Relaxed structures: CrMnCoSi

One point defect at a time was put into CrMnCoSi: Mn-on-Si antisite; Cr vacancy; Cr-on-Co antisite. The perfect cell has 32 atoms. Its lattice was held, and the atoms relaxed.

CrMnCoSi (F-43m), spin-polarized, relaxed in r2SCAN+rVV10:
{"group": "F-43m", "cell": {"a": 5.81}, "sites": [["Co", "4b", 0, 0, 0.5], ["Cr", "4a", 0, 0, 0], ["Mn", "4d", 0.25, 0.25, 0.75], ["Si", "4c", 0.25, 0.25, 0.25]]}

A neutral Mn-on-Si antisite in CrMnCoSi (F-43m), 32-atom cell, spin-polarized, relaxed in PBEsol (doubtful):
{"group": "F-43m", "cell": {"a": 11.188}, "sites": [["Co", "16e", 0.1254, 0.1254, 0.3746], ["Co", "16e", 0.1265, 0.1265, 0.8735], ["Cr", "16e", 0.1213, 0.1213, 0.1213], ["Cr", "16e", 0.1248, 0.1248, 0.6248], ["Mn", "4a", 0, 0, 0], ["Mn", "4c", 0.25, 0.25, 0.25], ["Mn", "4d", 0.25, 0.25, 0.75], ["Mn", "24f", 0, 0, 0.2499], ["Si", "4b", 0, 0, 0.5], ["Si", "24g", 0.0004, 0.25, 0.25]]}

A neutral Mn-on-Si antisite in CrMnCoSi (F-43m), 32-atom cell, spin-polarized, relaxed in r2SCAN+rVV10 (doubtful):
{"group": "F-43m", "cell": {"a": 11.621}, "sites": [["Co", "16e", 0.1262, 0.1262, 0.3738], ["Co", "16e", 0.1265, 0.1265, 0.8735], ["Cr", "16e", 0.1228, 0.1228, 0.6228], ["Cr", "16e", 0.1306, 0.1306, 0.1306], ["Mn", "4a", 0, 0, 0], ["Mn", "4c", 0.25, 0.25, 0.25], ["Mn", "4d", 0.25, 0.25, 0.75], ["Mn", "24f", 0, 0, 0.2453], ["Si", "4b", 0, 0, 0.5], ["Si", "24g", 0.0041, 0.25, 0.75]]}

A neutral Cr vacancy in CrMnCoSi (F-43m), 32-atom cell, spin-polarized, relaxed in PBEsol (doubtful):
{"group": "F-43m", "cell": {"a": 11.188}, "sites": [["Co", "4c", 0.25, 0.25, 0.25], ["Co", "4d", 0.25, 0.25, 0.75], ["Co", "24f", 0, 0, 0.2521], ["Cr", "4b", 0, 0, 0.5], ["Cr", "24g", 0.0014, 0.25, 0.75], ["Mn", "16e", 0.1221, 0.1221, 0.1221], ["Mn", "16e", 0.1258, 0.1258, 0.6258], ["Si", "16e", 0.1167, 0.1167, 0.8833], ["Si", "16e", 0.125, 0.125, 0.375]]}

A neutral Cr vacancy in CrMnCoSi (F-43m), 32-atom cell, spin-polarized, relaxed in r2SCAN+rVV10 (doubtful: the run may have ended in a false, metastable or unconverged electronic or spin state):
{"group": "F-43m", "cell": {"a": 11.621}, "sites": [["Co", "4c", 0.25, 0.25, 0.25], ["Co", "4d", 0.25, 0.25, 0.75], ["Co", "24f", 0, 0, 0.2576], ["Cr", "4b", 0, 0, 0.5], ["Cr", "24g", 0.02, 0.25, 0.25], ["Mn", "16e", 0.094, 0.094, 0.094], ["Mn", "16e", 0.1286, 0.1286, 0.6286], ["Si", "16e", 0.1197, 0.1197, 0.3803], ["Si", "16e", 0.129, 0.129, 0.871]]}

A neutral Cr-on-Co antisite in CrMnCoSi (F-43m), 32-atom cell, spin-polarized, relaxed in PBEsol (doubtful):
{"group": "F-43m", "cell": {"a": 11.188}, "sites": [["Co", "4c", 0.25, 0.25, 0.25], ["Co", "24f", 0, 0, 0.2517], ["Cr", "4a", 0, 0, 0], ["Cr", "4b", 0, 0, 0.5], ["Cr", "4d", 0.25, 0.25, 0.75], ["Cr", "24g", 0.0014, 0.25, 0.25], ["Mn", "16e", 0.1252, 0.1252, 0.1252], ["Mn", "16e", 0.1278, 0.1278, 0.6278], ["Si", "16e", 0.1221, 0.1221, 0.8779], ["Si", "16e", 0.1246, 0.1246, 0.3754]]}

A neutral Cr-on-Co antisite in CrMnCoSi (F-43m), 32-atom cell, spin-polarized, relaxed in r2SCAN+rVV10 (doubtful):
{"group": "F-43m", "cell": {"a": 11.621}, "sites": [["Co", "4c", 0.25, 0.25, 0.25], ["Co", "24f", 0, 0, 0.2507], ["Cr", "4a", 0, 0, 0], ["Cr", "4b", 0, 0, 0.5], ["Cr", "4d", 0.25, 0.25, 0.75], ["Cr", "24g", 0.0022, 0.25, 0.75], ["Mn", "16e", 0.123, 0.123, 0.623], ["Mn", "16e", 0.1258, 0.1258, 0.1258], ["Si", "16e", 0.1213, 0.1213, 0.8787], ["Si", "16e", 0.1256, 0.1256, 0.3744]]}
